Relaxed structures: Cs2PtI6

In Cs2PtI6, every Pt atom was replaced by Ti or Zr. Each began in the structure of Cs2PtI6, and the atoms and the lattice relaxed within its symmetry.

Cs2PtI6 (Fm-3m), relaxed in HSE06 (VASP):
{"group": "Fm-3m", "cell": {"a": 11.698}, "sites": [["Cs", "8c", 0.25, 0.25, 0.25], ["I", "24e", 0, 0, 0.2289], ["Pt", "4a", 0, 0, 0]]}

Cs2PtI6 (Fm-3m), relaxed in MS0 (VASP):
{"group": "Fm-3m", "cell": {"a": 11.677}, "sites": [["Cs", "8c", 0.25, 0.25, 0.25], ["I", "24e", 0, 0, 0.2289], ["Pt", "4a", 0, 0, 0]]}

Cs2PtI6 (Fm-3m), relaxed in BLYP (SIESTA):
{"group": "Fm-3m", "cell": {"a": 12.097}, "sites": [["Cs", "8c", 0.25, 0.25, 0.25], ["I", "24e", 0, 0, 0.2313], ["Pt", "4a", 0, 0, 0]]}

Cs2TiI6 (Fm-3m), relaxed in HSE06 (VASP):
{"group": "Fm-3m", "cell": {"a": 11.738}, "sites": [["Cs", "8c", 0.25, 0.25, 0.25], ["I", "24e", 0, 0, 0.2342], ["Ti", "4a", 0, 0, 0]]}

Cs2TiI6 (Fm-3m), relaxed in PBEsol (VASP):
{"group": "Fm-3m", "cell": {"a": 11.34}, "sites": [["Cs", "8c", 0.25, 0.25, 0.25], ["I", "24e", 0, 0, 0.2417], ["Ti", "4a", 0, 0, 0]]}

Cs2TiI6 (Fm-3m), relaxed in MS0 (VASP):
{"group": "Fm-3m", "cell": {"a": 11.757}, "sites": [["Cs", "8c", 0.25, 0.25, 0.25], ["I", "24e", 0, 0, 0.2356], ["Ti", "4a", 0, 0, 0]]}

Cs2TiI6 (Fm-3m), relaxed in BLYP (SIESTA):
{"group": "Fm-3m", "cell": {"a": 12.181}, "sites": [["Cs", "8c", 0.25, 0.25, 0.25], ["I", "24e", 0, 0, 0.2325], ["Ti", "4a", 0, 0, 0]]}

Cs2ZrI6 (Fm-3m), relaxed in HSE06 (VASP):
{"group": "Fm-3m", "cell": {"a": 11.932}, "sites": [["Cs", "8c", 0.25, 0.25, 0.25], ["I", "24e", 0, 0, 0.2399], ["Zr", "4a", 0, 0, 0]]}

Cs2ZrI6 (Fm-3m), relaxed in MS0 (VASP):
{"group": "Fm-3m", "cell": {"a": 11.936}, "sites": [["Cs", "8c", 0.25, 0.25, 0.25], ["I", "24e", 0, 0, 0.2411], ["Zr", "4a", 0, 0, 0]]}

Cs2ZrI6 (Fm-3m), relaxed in BLYP (SIESTA):
{"group": "Fm-3m", "cell": {"a": 12.342}, "sites": [["Cs", "8c", 0.25, 0.25, 0.25], ["I", "24e", 0, 0, 0.2372], ["Zr", "4a", 0, 0, 0]]}
